Crystal record: Cu2HgSiSeTe3 (P1)

This crystal was derived from Ag2HgSiSeTe3 (Cm) by rearranging the Si and Ag atoms into a pattern of space group P1, then replacing Ag by Cu.

The geometry is from PBEsol (VASP, 520 eV cutoff). Values from the machine-learned potential PET-OMAD-S follow a separate relaxation.

Computing times, on virtual CPUs of a shared AMD EPYC server
Method | k-points | One run
PBEsol (VASP) | 4×4×3 | 5.6 min on 6 CPUs
HSE06 (VASP) | 2×2×2 | 7.8 min on 16 CPUs
PET-OMAD-S | n/a | under 1 s on 1 CPU
One run is the wall time to compute the 16-atom cell from scratch, at fixed geometry with those k-points, plus any analysis of its bands, orbitals and charges, which differs between methods. Semilocal runs correct the energies, forces and stresses of HSE06 (VASP) for a coarse k-mesh, and a single run's time leaves them out.

An atom moved by 1.2 Å as the cell relaxed, so its bonds may not be those that it was built with.

The crystal is triclinic (P1). Its primitive cell in extended XYZ format, in Å:
16
Lattice="0.0492 -4.2224 5.8395 0.0668 4.2416 5.8676 -8.5147 -0.0175 -0.0133" pbc="T T T"
Si -2.264 0.097 3.035
Si -4.234 2.124 5.895
Cu -6.414 -0.076 8.929
Cu -8.435 -2.264 5.826
Cu -4.189 -1.987 5.887
Cu 0.013 2.225 5.807
Se -4.155 0.056 4.514
Se -8.199 0.007 10.429
Te -0.226 -0.035 4.581
Te -4.369 0.055 10.398
Te -6.346 -1.804 7.132
Te -2.065 2.171 7.404
Te -6.383 1.85 7.276
Te -2.058 -2.224 7.214
Hg -6.645 0.11 2.646
Hg -1.888 -0.272 9.2

Cu has 1 Se at 2.33 to 2.46 and 3 Te at 2.49 to 2.62 Å; Si has 1 Se at 2.40 to 2.49 and 3 Te at 2.53 to 2.64 Å.

At 0 K, PET-OMAD-S finds no imaginary vibration at the zone centre.

Property | Method and value
Formation energy (eV/atom) | PBEsol gives −0.057, PET-OMAD-S gives −0.047
Volume per atom (Å³) | PBEsol gives 26.37, PET-OMAD-S gives 26.32
Bulk modulus (GPa) | PET-OMAD-S gives 47

It has no band gap in PBEsol.